Relaxed structures: NbWN2Cl2

Biaxial strain was applied to NbWN2Cl2 in the (100) plane. Positive strain is tensile. Indices refer to the conventional cell of the ordered crystal (Cm). On the hexagonal axes of the simpler crystal in which Nb and W aren't told apart, (100) is of the type {0001}. The atoms and the rest of the lattice relaxed, so that the only stress is the imposed one.

NbWN2Cl2 (Cm), -2.4% biaxial strain in the (100) plane, relaxed in PBE+D3(BJ) (VASP):
{"group": "Cm", "cell": {"a": 11.145, "b": 3.003, "c": 5.206, "beta": 99.17}, "sites": [["Cl", "2a", 0.3569, 0.5, 0.2846], ["Cl", "2a", 0.3597, 0, 0.7838], ["N", "2a", 0.1163, 0, 0.3851], ["N", "2a", 0.12, 0.5, 0.863], ["Nb", "2a", 0.0259, 0, 0.0079], ["W", "2a", 0.0231, 0.5, 0.5096]]}

NbWN2Cl2 (Cm), -1.2% biaxial strain in the (100) plane, relaxed in PBE+D3(BJ) (VASP):
{"group": "Cm", "cell": {"a": 11.148, "b": 3.039, "c": 5.27, "beta": 99.06}, "sites": [["Cl", "2a", 0.1393, 0.5, 0.2154], ["Cl", "2a", 0.1425, 0, 0.7145], ["N", "2a", 0.3812, 0, 0.139], ["N", "2a", 0.3853, 0.5, 0.6145], ["Nb", "2a", 0.4738, 0.5, 0.9924], ["W", "2a", 0.4758, 0, 0.4902]]}

NbWN2Cl2 (Cm), +1.2% biaxial strain in the (100) plane, relaxed in PBE+D3(BJ) (VASP):
{"group": "Cm", "cell": {"a": 11.169, "b": 3.113, "c": 5.398, "beta": 98.91}, "sites": [["Cl", "2a", 0.3586, 0.5, 0.286], ["Cl", "2a", 0.3626, 0, 0.7856], ["N", "2a", 0.1114, 0, 0.3872], ["N", "2a", 0.1162, 0.5, 0.8573], ["Nb", "2a", 0.0262, 0, 0.007], ["W", "2a", 0.027, 0.5, 0.5109]]}

NbWN2Cl2 (Cm), +2.4% biaxial strain in the (100) plane, relaxed in PBE+D3(BJ) (VASP):
{"group": "Cm", "cell": {"a": 11.184, "b": 3.15, "c": 5.462, "beta": 98.96}, "sites": [["Cl", "2a", 0.3593, 0.5, 0.2858], ["Cl", "2a", 0.3633, 0, 0.7856], ["N", "2a", 0.1101, 0, 0.3885], ["N", "2a", 0.1149, 0.5, 0.8558], ["Nb", "2a", 0.0257, 0, 0.0064], ["W", "2a", 0.0288, 0.5, 0.5119]]}

NbWN2Cl2 (Cm), +2.4% biaxial strain in the (100) plane, other dimensions held, relaxed in PBE+D3(BJ) (VASP):
{"group": "Cm", "cell": {"a": 11.165, "b": 3.15, "c": 5.462, "beta": 99.15}, "sites": [["Cl", "2a", 0.359, 0.5, 0.285], ["Cl", "2a", 0.363, 0, 0.7847], ["N", "2a", 0.1103, 0, 0.3892], ["N", "2a", 0.1151, 0.5, 0.8566], ["Nb", "2a", 0.0257, 0, 0.0065], ["W", "2a", 0.0288, 0.5, 0.512]]}
